Relaxed structures: AlGaV2O8

In AlGaV2O8, every Al atom was replaced by P, Cr or In. Each began in the structure of AlGaV2O8, and the atoms and the lattice relaxed within its symmetry.

AlGaV2O8 (C2/m), relaxed in HSE06:
{"group": "C2/m", "cell": {"a": 8.16, "b": 5.517, "c": 5.943, "beta": 90.1}, "sites": [["Al", "2c", 0, 0, 0.5], ["Ga", "2a", 0, 0, 0], ["O", "4i", 0.2297, 0, 0.4661], ["O", "4i", 0.2401, 0, 0.0292], ["O", "8j", 0.0227, 0.2316, 0.7417], ["V", "4i", 0.1439, 0.5, 0.7463]]}

GaPV2O8 (C2/m), spin-polarized, unstable to distortion according to a learned potential, relaxed in PBEsol:
{"group": "C2/m", "cell": {"a": 8.184, "b": 5.482, "c": 5.831, "beta": 92.17}, "sites": [["Ga", "2a", 0, 0, 0], ["O", "4i", 0.2015, 0, 0.4818], ["O", "4i", 0.2333, 0, 0.0306], ["O", "8j", 0.0184, 0.2221, 0.7169], ["P", "2c", 0, 0, 0.5], ["V", "4i", 0.1488, 0.5, 0.7272]]}

GaPV2O8 (C2/m), spin-polarized, unstable to distortion according to a learned potential, relaxed in HSE06:
{"group": "C2/m", "cell": {"a": 8.338, "b": 5.424, "c": 5.786, "beta": 91.92}, "sites": [["Ga", "2a", 0, 0, 0], ["O", "4i", 0.1952, 0, 0.4776], ["O", "4i", 0.2265, 0, 0.0362], ["O", "8j", 0.0199, 0.2225, 0.7173], ["P", "2c", 0, 0, 0.5], ["V", "4i", 0.153, 0.5, 0.7291]]}

CrGaV2O8 (C2/m), spin-polarized, relaxed in PBEsol:
{"group": "C2/m", "cell": {"a": 8.202, "b": 5.549, "c": 6.026, "beta": 90.13}, "sites": [["Cr", "2c", 0, 0, 0.5], ["Ga", "2a", 0, 0, 0], ["O", "4i", 0.2323, 0, 0.4683], ["O", "4i", 0.2385, 0, 0.0288], ["O", "8j", 0.021, 0.2327, 0.7473], ["V", "4i", 0.1435, 0.5, 0.7483]]}

InGaV2O8 (C2/m), relaxed in HSE06:
{"group": "C2/m", "cell": {"a": 8.397, "b": 5.625, "c": 6.366, "beta": 90.13}, "sites": [["Ga", "2a", 0, 0, 0], ["In", "2c", 0, 0, 0.5], ["O", "4i", 0.2305, 0, 0.9579], ["O", "4i", 0.2465, 0.5, 0.457], ["O", "8j", 0.0263, 0.2381, 0.2315], ["V", "4i", 0.1433, 0.5, 0.2378]]}

GaPV2O8 (C2/m), held on the lattice of AlGaV2O8, spin-polarized, relaxed in r2SCAN:
{"group": "C2/m", "cell": {"a": 8.128, "b": 5.535, "c": 5.925, "beta": 90.09}, "sites": [["Ga", "2a", 0, 0, 0], ["O", "4i", 0.1989, 0, 0.473], ["O", "4i", 0.2329, 0, 0.0321], ["O", "8j", 0.0186, 0.2191, 0.7183], ["P", "2c", 0, 0, 0.5], ["V", "4i", 0.1455, 0.5, 0.7385]]}

GaPV2O8 (C2/m), held on the lattice of AlGaV2O8, spin-polarized, relaxed in PBEsol:
{"group": "C2/m", "cell": {"a": 8.14, "b": 5.535, "c": 5.937, "beta": 90.11}, "sites": [["Ga", "2a", 0, 0, 0], ["O", "4i", 0.201, 0, 0.4729], ["O", "4i", 0.2358, 0, 0.0309], ["O", "8j", 0.0201, 0.2204, 0.7169], ["P", "2c", 0, 0, 0.5], ["V", "4i", 0.1457, 0.5, 0.7359]]}

GaPV2O8 (C2/m), held on the lattice of AlGaV2O8, spin-polarized, relaxed in HSE06:
{"group": "C2/m", "cell": {"a": 8.16, "b": 5.517, "c": 5.943, "beta": 90.1}, "sites": [["Ga", "2a", 0, 0, 0], ["O", "4i", 0.1973, 0, 0.4706], ["O", "4i", 0.2314, 0, 0.0366], ["O", "8j", 0.0207, 0.2191, 0.7165], ["P", "2c", 0, 0, 0.5], ["V", "4i", 0.1477, 0.5, 0.7369]]}
